Relaxed structures: GdAuCu4

One point defect at a time was put into GdAuCu4: Au vacancy; Cu-on-Au antisite; C interstitial. The perfect cell has 24 atoms. Its lattice was held, and the atoms relaxed.

GdAuCu4 (F-43m), spin-polarized, relaxed in PBEsol:
{"group": "F-43m", "cell": {"a": 7.04}, "sites": [["Au", "4c", 0.25, 0.25, 0.25], ["Cu", "16e", 0.124, 0.124, 0.624], ["Gd", "4a", 0, 0, 0]]}

A neutral Au vacancy in GdAuCu4 (F-43m), 24-atom cell, spin-polarized, relaxed in PBEsol:
{"group": "P-43m", "cell": {"a": 7.04}, "sites": [["Au", "3d", 0, 0, 0.5], ["Cu", "4e", 0.1254, 0.1254, 0.8746], ["Cu", "12i", 0.1233, 0.3722, 0.6278], ["Gd", "4e", 0.2531, 0.2531, 0.2531]]}

A neutral Cu-on-Au antisite in GdAuCu4 (F-43m), 24-atom cell, spin-polarized, relaxed in PBEsol:
{"group": "P-43m", "cell": {"a": 7.04}, "sites": [["Au", "3d", 0, 0, 0.5], ["Cu", "1b", 0.5, 0.5, 0.5], ["Cu", "4e", 0.1262, 0.1262, 0.8738], ["Cu", "12i", 0.1284, 0.375, 0.625], ["Gd", "4e", 0.251, 0.251, 0.251]]}

A neutral C interstitial in GdAuCu4 (F-43m), 24-atom cell, spin-polarized, relaxed in PBEsol:
{"group": "R3m", "cell": {"a": 9.955, "c": 12.193}, "sites": [["Au", "3a", 0, 0, 0.2784], ["Au", "9b", 0.1685, 0.337, 0.5767], ["C", "3a", 0, 0, 0.1087], ["Cu", "3a", 0, 0, 0.8709], ["Cu", "9b", 0.0923, 0.1846, 0.0265], ["Cu", "9b", 0.1691, 0.3382, 0.208], ["Cu", "9b", 0.17, 0.085, 0.7103], ["Cu", "18c", 0.0034, 0.2491, 0.3731], ["Gd", "3a", 0, 0, 0.5112], ["Gd", "9b", 0.1735, 0.3471, 0.8245]]}
